Crystal record: TiRuCuZn (F-43m)

This crystal was built from TiRuIrZn (F-43m) by replacing Ir by Cu.

Our DFT code relaxed the cell in r2SCAN, with our DFT code's soft PAW datasets, plane waves to 500 eV, Gaussian smearing of 0.1 eV. A copy was also relaxed with the hybrid HSE06 (our DFT code).

Computing times, on virtual CPUs of a shared AMD EPYC server
Method | k-points | One run
r2SCAN (our DFT code) | 12×12×12 | 37 s on 1 CPU
TPSS (VASP) | 12×12×12 | not given
MS0 (VASP) | 12×12×12 | not given
HSE06 (our DFT code) | 10×10×10 | 28 s on 6 CPUs
RPA@r2SCAN (VASP) | n/a | not given
One run is the wall time to compute the 4-atom cell from scratch, at fixed geometry with those k-points, plus any analysis of its bands, orbitals and charges, which differs between methods. The RPA's time for a cell covers about twenty starts of its program, on the primitive cell and several k-meshes, which count as one run.

The plasma energy is the unscreened one, from the bands' slopes on the Fermi surface, which was sampled on a fine grid of its own, and not on the k-mesh. It is not the plasmon's energy, which is shifted by transitions between bands. Among metals that have been measured, Drude fits to optical data mostly come within 10% of such values for simple and noble metals. They are up to about 40% lower for transition metals and their compounds, and lower still for strongly correlated ones. The product ρλ of resistivity and mean free path follows from the Fermi surface alone, which was sampled on a fine grid of its own, and not on the k-mesh. It assumes one mean free path λ for all electrons, and gives neither ρ nor λ by itself. The smaller it is, the less resistivity a thin film's or wire's surfaces add. As a guide to real films it is rough: among metals that have been measured, fits to resistivity against thickness match it for some, and are larger for most, at times tenfold. HSE06 tends to make a metal's bands too wide and its moments too large, so a GGA is often nearer to measurement.

The crystal is cubic (F-43m). Its primitive cell in POSCAR format:
TiRuCuZn
1.0
0 3.0065 3.0065
3.0065 0 3.0065
3.0065 3.0065 0
Ti Zn Ru Cu
1 1 1 1
Direct
0 0 0
0.5 0.5 0.5
0.75 0.75 0.75
0.25 0.25 0.25

At 0 K, PBEsol in our DFT code finds almost no stiffness against one strain, though PBEsol in the program Quantum ESPRESSO finds no imaginary vibration at the zone centre. The RPA's numerical error is about 5 meV per atom in a crystal with a clear gap and 15 in one without, or at times three times that, so it doesn't resolve smaller differences. In RPA@r2SCAN (VASP), at the r2SCAN geometry, this crystal's formation energy from the elements is −0.224 eV/atom.

Method | Formation energy (eV/atom) | Volume per atom (Å³) | Drude plasma energy (mean over directions), in eV | Resistivity times mean free path, ρλ (mean over directions), in 10⁻¹⁶ Ω m²
r2SCAN | −0.271 | 13.59 | 4.91 | 9.10
HSE06 | −0.283 | 13.68 | n/a | n/a

It has no band gap in r2SCAN. It has none in HSE06 either.